Sr4SnGeO8 (Cmmm)

This crystal was modelled from Ca2SiO4 (I4/mmm) by replacing Ca by Sr, then replacing 50% of the Si by Ge in an ordered pattern, then replacing Si by Sn.

r2SCAN: meta-GGA DFT (VASP), gave the structure
HSE06: hybrid DFT (VASP), at the r2SCAN geometry
PBEsol: plane-wave DFT (VASP), relaxed for itself

Computing times, on virtual CPUs of a shared Intel Xeon server
Method | k-points | One run
r2SCAN (VASP) | 5×5×5 | not given
r2SCAN (GPAW) | 5×5×5 | 17 min on 8 CPUs
PBEsol (VASP) | 5×5×5 | not given
MS0 (VASP) | 5×5×5 | not given
LAK (VASP) | 5×5×5 | not given
M06-2X (VASP) | 3×3×3 | not given
HSE06 (VASP) | 3×3×3 | not given
HSE06+BSE (VASP) | 5×4×5 | not given
One run is the wall time to compute the 14-atom cell from scratch, at fixed geometry with those k-points, plus any analysis of its bands, orbitals and charges, which differs between methods. The time of a method with +BSE in its name includes its semilocal bands and screening, but not the run whose gap it borrows.

{"space_group": "Cmmm (No. 65)", "abc_angstrom": [5.573, 12.547, 5.571], "angles": [90, 90, 90], "sites": [["O", "8o", 0.2412, 0, 0.2403], ["O", "4i", 0, 0.1539, 0], ["O", "4j", 0, 0.3368, 0.5], ["Ge", "2a", 0, 0, 0], ["Sn", "2c", 0, 0.5, 0.5], ["Sr", "4i", 0, 0.3528, 0], ["Sr", "4j", 0, 0.1439, 0.5]]}

Sn has 6 O at 2.04 to 2.05 Å; Ge has 6 O at 1.90 to 1.93 Å.

At 0 K, the machine-learned potential MACE-MPA-0 finds it unstable, with imaginary vibration at the zone centre (down to 28i cm⁻¹).

Property | r2SCAN | HSE06 | PBEsol
Band gap (eV) | 3.45 | 4.46 | 2.77
Formation energy (eV/atom) | −2.691 | n/a | −2.533
Volume per atom (Å³) | 13.91 | n/a | 13.80
Harmonic-mean electron mass (m_e) | 0.384 | n/a | 0.370

In r2SCAN the gap is nearly direct; the valence edge is mainly O p; the conduction edge is mainly Sn s, O s and Ge s. M06-2X typically makes a semiconductor's gap 2.3 eV too wide. The hybrid M06-2X in the program VASP disagrees on the band gap, giving 8.00 eV. Excitons were added by the Bethe-Salpeter equation (HSE06+BSE, in VASP), on PBEsol bands moved rigidly to the gap of HSE06. The equation's k-mesh and limited bands can put its refractive index 5% off, or 10% near the absorption edge. HSE06's gap is often 1 to 3 eV too narrow in a wide-gap crystal, and about 1 eV in a thin film, which puts the excitons too low by as much, and an index up to 15% too high. In HSE06+BSE, the mean refractive index at 589 nm is 2.03.